Relaxed structures: ZrTi3O8

Biaxial strain was applied to ZrTi3O8 in the (110) plane. Positive strain is tensile. Indices refer to the conventional cell of the ordered crystal (P-4m2). The atoms and the rest of the lattice relaxed, so that the only stress is the imposed one.

ZrTi3O8 (P-4m2), relaxed in rev-vdW-DF2 (CP2K):
{"group": "P-4m2", "cell": {"a": 3.851, "c": 9.9}, "sites": [["O", "2e", 0, 0, 0.2224], ["O", "2f", 0.5, 0.5, 0.3006], ["O", "2g", 0, 0.5, 0.0615], ["O", "2g", 0, 0.5, 0.4623], ["Ti", "1c", 0.5, 0.5, 0.5], ["Ti", "2g", 0, 0.5, 0.2638], ["Zr", "1a", 0, 0, 0]]}

ZrTi3O8 (P-4m2), -1.2% biaxial strain in the (110) plane, relaxed in r2SCAN (VASP):
{"group": "C222", "cell": {"a": 5.369, "b": 5.508, "c": 9.775}, "sites": [["O", "4i", 0, 0, 0.2238], ["O", "4j", 0, 0.5, 0.2993], ["O", "4k", 0.25, 0.25, 0.5365], ["O", "4k", 0.25, 0.25, 0.9392], ["Ti", "2c", 0, 0.5, 0.5], ["Ti", "4k", 0.25, 0.25, 0.7363], ["Zr", "2a", 0, 0, 0]]}

ZrTi3O8 (P-4m2), -1.2% biaxial strain in the (110) plane, relaxed in PBE (VASP):
{"group": "C222", "cell": {"a": 5.395, "b": 5.534, "c": 9.873}, "sites": [["O", "4i", 0, 0, 0.2228], ["O", "4j", 0, 0.5, 0.2999], ["O", "4k", 0.25, 0.25, 0.5373], ["O", "4k", 0.25, 0.25, 0.9391], ["Ti", "2c", 0, 0.5, 0.5], ["Ti", "4k", 0.25, 0.25, 0.7365], ["Zr", "2a", 0, 0, 0]]}

ZrTi3O8 (P-4m2), -1.2% biaxial strain in the (110) plane, relaxed in rev-vdW-DF2 (CP2K):
{"group": "C222", "cell": {"a": 5.381, "b": 5.52, "c": 9.782}, "sites": [["O", "4i", 0, 0, 0.2238], ["O", "4j", 0, 0.5, 0.2994], ["O", "4k", 0.25, 0.25, 0.5358], ["O", "4k", 0.25, 0.25, 0.9393], ["Ti", "2c", 0, 0.5, 0.5], ["Ti", "4k", 0.25, 0.25, 0.7359], ["Zr", "2a", 0, 0, 0]]}

ZrTi3O8 (P-4m2), -2.4% biaxial strain in the (110) plane, relaxed in r2SCAN (VASP):
{"group": "C222", "cell": {"a": 5.304, "b": 5.581, "c": 9.656}, "sites": [["O", "4i", 0, 0, 0.2252], ["O", "4j", 0, 0.5, 0.2978], ["O", "4k", 0.25, 0.25, 0.5348], ["O", "4k", 0.25, 0.25, 0.9402], ["Ti", "2c", 0, 0.5, 0.5], ["Ti", "4k", 0.25, 0.25, 0.7362], ["Zr", "2a", 0, 0, 0]]}

ZrTi3O8 (P-4m2), -2.4% biaxial strain in the (110) plane, relaxed in PBE (VASP):
{"group": "C222", "cell": {"a": 5.329, "b": 5.608, "c": 9.753}, "sites": [["O", "4i", 0, 0, 0.2242], ["O", "4j", 0, 0.5, 0.2984], ["O", "4k", 0.25, 0.25, 0.5357], ["O", "4k", 0.25, 0.25, 0.9402], ["Ti", "2c", 0, 0.5, 0.5], ["Ti", "4k", 0.25, 0.25, 0.7363], ["Zr", "2a", 0, 0, 0]]}

ZrTi3O8 (P-4m2), -2.4% biaxial strain in the (110) plane, relaxed in rev-vdW-DF2 (CP2K):
{"group": "C222", "cell": {"a": 5.316, "b": 5.594, "c": 9.663}, "sites": [["O", "4i", 0, 0, 0.2254], ["O", "4j", 0, 0.5, 0.2978], ["O", "4k", 0.25, 0.25, 0.5343], ["O", "4k", 0.25, 0.25, 0.9405], ["Ti", "2c", 0, 0.5, 0.5], ["Ti", "4k", 0.25, 0.25, 0.7358], ["Zr", "2a", 0, 0, 0]]}

ZrTi3O8 (P-4m2), -3.6% biaxial strain in the (110) plane, relaxed in r2SCAN (VASP):
{"group": "C222", "cell": {"a": 5.239, "b": 5.655, "c": 9.537}, "sites": [["O", "4i", 0, 0, 0.2267], ["O", "4j", 0, 0.5, 0.2963], ["O", "4k", 0.25, 0.25, 0.5332], ["O", "4k", 0.25, 0.25, 0.9414], ["Ti", "2c", 0, 0.5, 0.5], ["Ti", "4k", 0.25, 0.25, 0.736], ["Zr", "2a", 0, 0, 0]]}

ZrTi3O8 (P-4m2), -3.6% biaxial strain in the (110) plane, relaxed in PBE (VASP):
{"group": "C222", "cell": {"a": 5.264, "b": 5.682, "c": 9.633}, "sites": [["O", "4i", 0, 0, 0.2257], ["O", "4j", 0, 0.5, 0.2969], ["O", "4k", 0.25, 0.25, 0.5341], ["O", "4k", 0.25, 0.25, 0.9413], ["Ti", "2c", 0, 0.5, 0.5], ["Ti", "4k", 0.25, 0.25, 0.7362], ["Zr", "2a", 0, 0, 0]]}

ZrTi3O8 (P-4m2), -3.6% biaxial strain in the (110) plane, relaxed in rev-vdW-DF2 (CP2K):
{"group": "C222", "cell": {"a": 5.25, "b": 5.67, "c": 9.544}, "sites": [["O", "4i", 0, 0, 0.2269], ["O", "4j", 0, 0.5, 0.2958], ["O", "4k", 0.25, 0.25, 0.5329], ["O", "4k", 0.25, 0.25, 0.9423], ["Ti", "2c", 0, 0.5, 0.5], ["Ti", "4k", 0.25, 0.25, 0.736], ["Zr", "2a", 0, 0, 0]]}

ZrTi3O8 (P-4m2), -3.6% biaxial strain in the (110) plane, other dimensions held, relaxed in r2SCAN (VASP):
{"group": "C222", "cell": {"a": 5.239, "b": 5.434, "c": 9.537}, "sites": [["O", "4i", 0, 0, 0.2271], ["O", "4j", 0, 0.5, 0.2963], ["O", "4k", 0.25, 0.25, 0.5322], ["O", "4k", 0.25, 0.25, 0.9397], ["Ti", "2c", 0, 0.5, 0.5], ["Ti", "4k", 0.25, 0.25, 0.7353], ["Zr", "2a", 0, 0, 0]]}

ZrTi3O8 (P-4m2), -3.6% biaxial strain in the (110) plane, other dimensions held, relaxed in PBE (VASP):
{"group": "C222", "cell": {"a": 5.264, "b": 5.46, "c": 9.633}, "sites": [["O", "4i", 0, 0, 0.226], ["O", "4j", 0, 0.5, 0.2969], ["O", "4k", 0.25, 0.25, 0.5332], ["O", "4k", 0.25, 0.25, 0.9396], ["Ti", "2c", 0, 0.5, 0.5], ["Ti", "4k", 0.25, 0.25, 0.7355], ["Zr", "2a", 0, 0, 0]]}

ZrTi3O8 (P-4m2), -3.6% biaxial strain in the (110) plane, other dimensions held, relaxed in rev-vdW-DF2 (CP2K):
{"group": "C222", "cell": {"a": 5.25, "b": 5.446, "c": 9.544}, "sites": [["O", "4i", 0, 0, 0.2273], ["O", "4j", 0, 0.5, 0.2959], ["O", "4k", 0.25, 0.25, 0.5317], ["O", "4k", 0.25, 0.25, 0.9404], ["Ti", "2c", 0, 0.5, 0.5], ["Ti", "4k", 0.25, 0.25, 0.7351], ["Zr", "2a", 0, 0, 0]]}
